Relaxed structures: Ba2Au3

Films of Ba2Au3 were cut with (11-20) or (10-11) faces. Each has the bulk's composition, and bare surfaces. The in-plane lattice was held at the bulk's, and all atoms relaxed.

Ba2Au3 (R-3m), relaxed in r2SCAN:
{"group": "R-3m", "cell": {"a": 4.816, "c": 23.952}, "sites": [["Au", "3a", 0, 0, 0], ["Au", "6c", 0, 0, 0.1685], ["Ba", "6c", 0, 0, 0.4137]]}

Ba2Au3 (R-3m), relaxed in PBEsol:
{"group": "R-3m", "cell": {"a": 4.761, "c": 23.224}, "sites": [["Au", "3a", 0, 0, 0], ["Au", "6c", 0, 0, 0.1661], ["Ba", "6c", 0, 0, 0.4128]]}

Ba2Au3 (R-3m), relaxed in r2SCAN+SOC:
{"group": "R-3m", "cell": {"a": 4.785, "c": 24.082}, "sites": [["Au", "3a", 0, 0, 0], ["Au", "6c", 0, 0, 0.1677], ["Ba", "6c", 0, 0, 0.4134]]}

The (11-20) surface of Ba2Au3 (R-3m), 11.9 Å film, relaxed in r2SCAN:
25
Lattice="8.4533 0.0512 0 -2.7912 7.8604 0 0 0 22.5214" pbc="T T F"
Au 3.255 2.62 6.434
Au 2.407 5.292 6.434
Ba 6.128 0.778 6.615
Au -1.396 3.93 6.567
Ba -0.465 7.134 6.615
Au 0 0 8.792
Ba 0.888 3.251 8.809
Ba 4.774 4.661 8.809
Au 3.796 1.346 8.883
Au 1.866 6.565 8.883
Ba 6.164 0.715 11.261
Au 3.279 2.65 11.261
Au -1.396 3.93 11.261
Au 2.383 5.261 11.261
Ba -0.502 7.197 11.261
Au 3.796 1.346 13.638
Au 1.866 6.565 13.638
Au 0 0 13.729
Ba 0.888 3.251 13.712
Ba 4.774 4.661 13.712
Ba 6.128 0.778 15.907
Ba -0.465 7.134 15.907
Au -1.396 3.93 15.954
Au 3.255 2.62 16.087
Au 2.407 5.292 16.087

The (11-20) surface of Ba2Au3 (R-3m), 11.9 Å film, relaxed in PBEsol:
25
Lattice="8.2148 0.0004 0 -2.7591 7.7702 0 0 0 22.5214" pbc="T T F"
Au 3.202 2.595 6.491
Au 2.254 5.176 6.491
Au -1.38 3.885 6.597
Ba 5.967 0.734 6.661
Ba -0.512 7.036 6.661
Au 0 0 8.829
Ba 0.828 3.207 8.834
Ba 4.628 4.563 8.834
Au 3.624 1.287 8.898
Au 1.832 6.484 8.898
Ba 5.999 0.672 11.261
Au 3.229 2.611 11.261
Au -1.38 3.885 11.261
Au 2.227 5.16 11.261
Ba -0.543 7.099 11.261
Au 3.624 1.287 13.624
Au 1.832 6.484 13.624
Au 0 0 13.693
Ba 0.828 3.207 13.687
Ba 4.628 4.563 13.687
Ba 5.967 0.734 15.86
Au -1.38 3.885 15.924
Ba -0.512 7.036 15.86
Au 3.202 2.595 16.03
Au 2.254 5.176 16.03

The (11-20) surface of Ba2Au3 (R-3m), 11.9 Å film, relaxed in r2SCAN+SOC:
25
Lattice="8.4887 0.083 0 -2.7729 7.8091 0 0 0 22.5214" pbc="T T F"
Au 3.292 2.633 6.475
Au 2.424 5.259 6.475
Ba 6.156 0.794 6.634
Au -1.386 3.905 6.59
Ba -0.44 7.098 6.634
Au 0 0 8.796
Ba 0.899 3.235 8.825
Ba 4.816 4.657 8.825
Au 3.804 1.35 8.892
Au 1.912 6.543 8.892
Ba 6.197 0.73 11.261
Au 3.321 2.653 11.261
Au -1.386 3.905 11.261
Au 2.394 5.239 11.261
Ba -0.481 7.162 11.261
Au 3.804 1.35 13.63
Au 1.912 6.543 13.63
Au 0 0 13.725
Ba 0.899 3.235 13.696
Ba 4.816 4.657 13.696
Ba 6.156 0.794 15.888
Au -1.386 3.905 15.931
Ba -0.44 7.098 15.888
Au 3.292 2.633 16.047
Au 2.424 5.259 16.047

The (10-11) surface of Ba2Au3 (R-3m), 12.2 Å film, relaxed in r2SCAN:
15
Lattice="8.4533 0.0436 0 -1.3956 4.6092 0 0 0 24.4705" pbc="T T F"
Ba 2.368 0.717 6.707
Au 3.567 3.596 7.492
Au 0.086 2.542 8.199
Au 4.72 1.429 8.825
Ba 6.157 4.38 9.784
Ba 2.306 3.214 10.576
Au 5.211 1.578 11.557
Au 1.422 0.431 12.235
Au 4.691 3.936 12.913
Ba 7.595 2.3 13.895
Ba 3.744 1.134 14.686
Au 5.181 4.085 15.646
Au 1.362 2.928 16.271
Au 6.335 1.918 16.979
Ba 0.476 0.144 17.763

The (10-11) surface of Ba2Au3 (R-3m), 12.2 Å film, relaxed in PBEsol:
15
Lattice="8.2148 0.0003 0 -1.3796 4.5563 0 0 0 24.4705" pbc="T T F"
Ba 2.255 0.683 6.796
Au 3.436 3.527 7.563
Au 0.01 2.49 8.229
Au 4.645 1.406 8.826
Ba 5.979 4.297 9.847
Ba 2.207 3.155 10.573
Au 5 1.514 11.56
Au 1.38 0.418 12.235
Au 4.594 3.878 12.911
Ba 7.388 2.237 13.898
Ba 3.616 1.095 14.624
Au 4.95 3.986 15.645
Au 1.37 2.902 16.241
Au 6.159 1.865 16.908
Ba 0.505 0.153 17.675

The (10-11) surface of Ba2Au3 (R-3m), 12.2 Å film, relaxed in r2SCAN+SOC:
15
Lattice="8.4886 0.0708 0 -1.3865 4.5791 0 0 0 24.4705" pbc="T T F"
Ba 2.387 0.723 6.741
Au 3.608 3.592 7.543
Au 0.109 2.533 8.22
Au 4.763 1.442 8.836
Ba 6.207 4.379 9.792
Ba 2.327 3.204 10.592
Au 5.22 1.581 11.559
Au 1.429 0.433 12.235
Au 4.741 3.935 12.912
Ba 7.633 2.311 13.878
Ba 3.753 1.136 14.679
Au 5.198 4.073 15.634
Au 1.363 2.912 16.25
Au 6.353 1.924 16.928
Ba 0.471 0.143 17.729
